Tetragonal HfTiNbCu from first principles

This crystal was built from HfTiNbAu (P4mm) by replacing Au by Cu.

How was it computed?
The geometry is from PBEsol (our DFT code, 420 eV cutoff) under symmetry constraints. Values from the hybrid HSE06 (our DFT code) follow a separate relaxation.

Computing times, on virtual CPUs of a shared AMD EPYC server
Method | k-points | One run
PBEsol (our DFT code) | 12×12×6 | 40 s on 1 CPU
r2SCAN (our DFT code) | 12×12×6 | 64 s on 1 CPU
mBEEF (VASP) | 12×12×6 | not given
HSEsol (our DFT code) | 10×10×5 | 55 s on 4 CPUs
HSE06 (our DFT code) | 10×10×5 | 57 s on 4 CPUs
One run is the wall time to compute the 4-atom cell from scratch, at fixed geometry with those k-points, plus any analysis of its bands, orbitals and charges, which differs between methods.

PBEsol: This metal's shear constants change too much with the k-mesh or smearing to give. The plasma energy is the unscreened one, from the bands' slopes on the Fermi surface, which was sampled on a fine grid of its own, and not on the k-mesh. It is not the plasmon's energy, which is shifted by transitions between bands. Among metals that have been measured, Drude fits to optical data mostly come within 10% of such values for simple and noble metals. They are up to about 40% lower for transition metals and their compounds, and lower still for strongly correlated ones. The mean over directions is a root mean square. Spin-orbit coupling can matter with Hf: in tests on metals with 5d elements, it lowered the plasma energy by 5% typically and 17% at most. The resistivity is only the part that phonons cause in a perfect, ordered crystal, by the Boltzmann equation with harmonic phonons and no thermal expansion. In tests, half of 74 compounds measured 1.1 to 2 times r2SCAN's value, or 1.2 to 2.1 times PBEsol's, in part from their defects. A quarter measured more, carbides often several times as much, and a few about a third less than was computed. Spin-orbit coupling is left out, and can matter with Hf: in tests with Ta, W, Re, Ir and Pt, leaving it out put the resistivity 4 to 36% low. With a mean free path under about 3 nm a real metal's resistivity begins to saturate. That is left out, and may be why PBEsol puts titanium's and vanadium's about 25% high. The mean over directions is the inverse of the mean conductivity, and is near a polycrystal's value. HSE06 tends to make a metal's bands too wide and its moments too large, so a GGA is often nearer to measurement.

Where are the atoms?
The crystal is tetragonal (P4mm). Its primitive cell in extended XYZ format, in Å:
4
Lattice="3.2564 0 0 0 3.2564 0 0 0 6.2632" pbc="T T T"
Ti 0 0 3.124
Nb 1.628 1.628 1.643
Hf 0 0 6.183
Cu 1.628 1.628 4.599

What does the calculation predict?
Formation energy (eV/atom): PBEsol gives −0.026, HSE06 gives 0.050
Volume per atom (Å³): PBEsol gives 16.60, HSE06 gives 17.34
Resistivity from phonons at 300 K (mean over directions), in μΩ cm: PBEsol gives 37.5
Drude plasma energy (mean over directions), in eV: PBEsol gives 5.06

It has no band gap in PBEsol. It has none in HSEsol or HSE06 either.

What is known of its stability?
At 0 K, PBEsol finds no imaginary vibration in a supercell of 128 atoms.